Relaxed structures: PtAgCuAl

In PtAgCuAl, every Ag atom was replaced by Ti, Ru or Rh. Each began in the structure of PtAgCuAl, and the atoms and the lattice relaxed within its symmetry.

PtAgCuAl (P42/mmc), relaxed in optB88-vdW (VASP):
{"group": "P4_2/mmc", "cell": {"a": 4.082, "c": 7.099}, "sites": [["Ag", "2d", 0, 0.5, 0.5], ["Al", "2e", 0, 0, 0.25], ["Cu", "2f", 0.5, 0.5, 0.25], ["Pt", "2c", 0, 0.5, 0]]}

PtAgCuAl (P42/mmc), relaxed in optPBE-vdW (VASP):
{"group": "P4_2/mmc", "cell": {"a": 4.103, "c": 7.117}, "sites": [["Ag", "2d", 0, 0.5, 0.5], ["Al", "2e", 0, 0, 0.25], ["Cu", "2f", 0.5, 0.5, 0.25], ["Pt", "2c", 0, 0.5, 0]]}

PtAgCuAl (P42/mmc), relaxed in r2SCAN (our DFT code):
{"group": "P4_2/mmc", "cell": {"a": 4.049, "c": 7.021}, "sites": [["Ag", "2d", 0, 0.5, 0.5], ["Al", "2e", 0, 0, 0.25], ["Cu", "2f", 0.5, 0.5, 0.25], ["Pt", "2c", 0, 0.5, 0]]}

PtAgCuAl (P42/mmc), relaxed in HISS (our DFT code):
{"group": "P4_2/mmc", "cell": {"a": 4.033, "c": 7.121}, "sites": [["Ag", "2d", 0, 0.5, 0.5], ["Al", "2e", 0, 0, 0.25], ["Cu", "2f", 0.5, 0.5, 0.25], ["Pt", "2c", 0, 0.5, 0]]}

PtAgCuAl (P42/mmc), relaxed in HSE06 (our DFT code):
{"group": "P4_2/mmc", "cell": {"a": 4.037, "c": 7.142}, "sites": [["Ag", "2d", 0, 0.5, 0.5], ["Al", "2e", 0, 0, 0.25], ["Cu", "2f", 0.5, 0.5, 0.25], ["Pt", "2c", 0, 0.5, 0]]}

PtTiCuAl (P42/mmc), spin-polarized, unstable to distortion according to a learned potential, relaxed in optB88-vdW (VASP):
{"group": "P4_2/mmc", "cell": {"a": 4.154, "c": 6.693}, "sites": [["Al", "2e", 0, 0, 0.25], ["Cu", "2f", 0.5, 0.5, 0.25], ["Pt", "2c", 0, 0.5, 0], ["Ti", "2d", 0, 0.5, 0.5]]}

PtTiCuAl (P42/mmc), spin-polarized, unstable to distortion according to a learned potential, relaxed in optPBE-vdW (VASP):
{"group": "P4_2/mmc", "cell": {"a": 4.17, "c": 6.723}, "sites": [["Al", "2e", 0, 0, 0.25], ["Cu", "2f", 0.5, 0.5, 0.25], ["Pt", "2c", 0, 0.5, 0], ["Ti", "2d", 0, 0.5, 0.5]]}

PtTiCuAl (P42/mmc), spin-polarized, unstable to distortion according to a learned potential, relaxed in r2SCAN (our DFT code):
{"group": "P4_2/mmc", "cell": {"a": 4.152, "c": 6.562}, "sites": [["Al", "2e", 0, 0, 0.25], ["Cu", "2f", 0.5, 0.5, 0.25], ["Pt", "2c", 0, 0.5, 0], ["Ti", "2d", 0, 0.5, 0.5]]}

PtTiCuAl (P42/mmc), spin-polarized, unstable to distortion according to a learned potential, relaxed in HISS (our DFT code) (doubtful):
{"group": "P4_2/mmc", "cell": {"a": 4.129, "c": 6.64}, "sites": [["Al", "2e", 0, 0, 0.25], ["Cu", "2f", 0.5, 0.5, 0.25], ["Pt", "2c", 0, 0.5, 0], ["Ti", "2d", 0, 0.5, 0.5]]}

PtTiCuAl (P42/mmc), spin-polarized, unstable to distortion according to a learned potential, relaxed in HSE06 (our DFT code) (doubtful):
{"group": "P4_2/mmc", "cell": {"a": 4.145, "c": 6.621}, "sites": [["Al", "2e", 0, 0, 0.25], ["Cu", "2f", 0.5, 0.5, 0.25], ["Pt", "2c", 0, 0.5, 0], ["Ti", "2d", 0, 0.5, 0.5]]}

PtRuCuAl (P42/mmc), spin-polarized, relaxed in optB88-vdW (VASP):
{"group": "P4_2/mmc", "cell": {"a": 4.26, "c": 6.012}, "sites": [["Al", "2e", 0, 0, 0.25], ["Cu", "2f", 0.5, 0.5, 0.25], ["Pt", "2c", 0, 0.5, 0], ["Ru", "2d", 0, 0.5, 0.5]]}

PtRuCuAl (P42/mmc), spin-polarized, relaxed in optPBE-vdW (VASP):
{"group": "P4_2/mmc", "cell": {"a": 4.275, "c": 6.032}, "sites": [["Al", "2e", 0, 0, 0.25], ["Cu", "2f", 0.5, 0.5, 0.25], ["Pt", "2c", 0, 0.5, 0], ["Ru", "2d", 0, 0.5, 0.5]]}

PtRuCuAl (P42/mmc), spin-polarized, relaxed in r2SCAN (our DFT code) (doubtful):
{"group": "P4_2/mmc", "cell": {"a": 4.227, "c": 5.955}, "sites": [["Al", "2e", 0, 0, 0.25], ["Cu", "2f", 0.5, 0.5, 0.25], ["Pt", "2c", 0, 0.5, 0], ["Ru", "2d", 0, 0.5, 0.5]]}

PtRuCuAl (P42/mmc), spin-polarized, relaxed in HISS (our DFT code) (doubtful):
{"group": "P4_2/mmc", "cell": {"a": 4.24, "c": 5.919}, "sites": [["Al", "2e", 0, 0, 0.25], ["Cu", "2f", 0.5, 0.5, 0.25], ["Pt", "2c", 0, 0.5, 0], ["Ru", "2d", 0, 0.5, 0.5]]}

PtRuCuAl (P42/mmc), spin-polarized, relaxed in HSE06 (our DFT code) (doubtful):
{"group": "P4_2/mmc", "cell": {"a": 4.239, "c": 5.945}, "sites": [["Al", "2e", 0, 0, 0.25], ["Cu", "2f", 0.5, 0.5, 0.25], ["Pt", "2c", 0, 0.5, 0], ["Ru", "2d", 0, 0.5, 0.5]]}

PtRhCuAl (P42/mmc), relaxed in optB88-vdW (VASP):
{"group": "P4_2/mmc", "cell": {"a": 4.259, "c": 6.035}, "sites": [["Al", "2e", 0, 0, 0.25], ["Cu", "2f", 0.5, 0.5, 0.25], ["Pt", "2c", 0, 0.5, 0], ["Rh", "2d", 0, 0.5, 0.5]]}

PtRhCuAl (P42/mmc), relaxed in optPBE-vdW (VASP):
{"group": "P4_2/mmc", "cell": {"a": 4.272, "c": 6.056}, "sites": [["Al", "2e", 0, 0, 0.25], ["Cu", "2f", 0.5, 0.5, 0.25], ["Pt", "2c", 0, 0.5, 0], ["Rh", "2d", 0, 0.5, 0.5]]}

PtRhCuAl (P42/mmc), relaxed in r2SCAN (our DFT code):
{"group": "P4_2/mmc", "cell": {"a": 4.218, "c": 5.978}, "sites": [["Al", "2e", 0, 0, 0.25], ["Cu", "2f", 0.5, 0.5, 0.25], ["Pt", "2c", 0, 0.5, 0], ["Rh", "2d", 0, 0.5, 0.5]]}

PtRhCuAl (P42/mmc), relaxed in HISS (our DFT code):
{"group": "P4_2/mmc", "cell": {"a": 4.198, "c": 5.977}, "sites": [["Al", "2e", 0, 0, 0.25], ["Cu", "2f", 0.5, 0.5, 0.25], ["Pt", "2c", 0, 0.5, 0], ["Rh", "2d", 0, 0.5, 0.5]]}

PtRhCuAl (P42/mmc), relaxed in HSE06 (our DFT code):
{"group": "P4_2/mmc", "cell": {"a": 4.213, "c": 5.991}, "sites": [["Al", "2e", 0, 0, 0.25], ["Cu", "2f", 0.5, 0.5, 0.25], ["Pt", "2c", 0, 0.5, 0], ["Rh", "2d", 0, 0.5, 0.5]]}

PtRuCuAl (P42/mmc), held on the lattice of PtAgCuAl, relaxed in PBEsol (our DFT code) (doubtful):
{"group": "P4_2/mmc", "cell": {"a": 3.981, "c": 7.154}, "sites": [["Al", "2e", 0, 0, 0.25], ["Cu", "2f", 0.5, 0.5, 0.25], ["Pt", "2c", 0, 0.5, 0], ["Ru", "2d", 0, 0.5, 0.5]]}

PtRuCuAl (P42/mmc), held on the lattice of PtAgCuAl, relaxed in optB88-vdW (VASP):
{"group": "P4_2/mmc", "cell": {"a": 4.082, "c": 7.099}, "sites": [["Al", "2e", 0, 0, 0.25], ["Cu", "2f", 0.5, 0.5, 0.25], ["Pt", "2c", 0, 0.5, 0], ["Ru", "2d", 0, 0.5, 0.5]]}

PtRuCuAl (P42/mmc), held on the lattice of PtAgCuAl, relaxed in optPBE-vdW (VASP):
{"group": "P4_2/mmc", "cell": {"a": 4.103, "c": 7.118}, "sites": [["Al", "2e", 0, 0, 0.25], ["Cu", "2f", 0.5, 0.5, 0.25], ["Pt", "2c", 0, 0.5, 0], ["Ru", "2d", 0, 0.5, 0.5]]}

PtRuCuAl (P42/mmc), held on the lattice of PtAgCuAl, relaxed in r2SCAN (our DFT code):
{"group": "P4_2/mmc", "cell": {"a": 4.049, "c": 7.021}, "sites": [["Al", "2e", 0, 0, 0.25], ["Cu", "2f", 0.5, 0.5, 0.25], ["Pt", "2c", 0, 0.5, 0], ["Ru", "2d", 0, 0.5, 0.5]]}

PtRuCuAl (P42/mmc), held on the lattice of PtAgCuAl, relaxed in HISS (our DFT code):
{"group": "P4_2/mmc", "cell": {"a": 4.032, "c": 7.122}, "sites": [["Al", "2e", 0, 0, 0.25], ["Cu", "2f", 0.5, 0.5, 0.25], ["Pt", "2c", 0, 0.5, 0], ["Ru", "2d", 0, 0.5, 0.5]]}

PtRuCuAl (P42/mmc), held on the lattice of PtAgCuAl, relaxed in HSE06 (our DFT code):
{"group": "P4_2/mmc", "cell": {"a": 4.037, "c": 7.142}, "sites": [["Al", "2e", 0, 0, 0.25], ["Cu", "2f", 0.5, 0.5, 0.25], ["Pt", "2c", 0, 0.5, 0], ["Ru", "2d", 0, 0.5, 0.5]]}
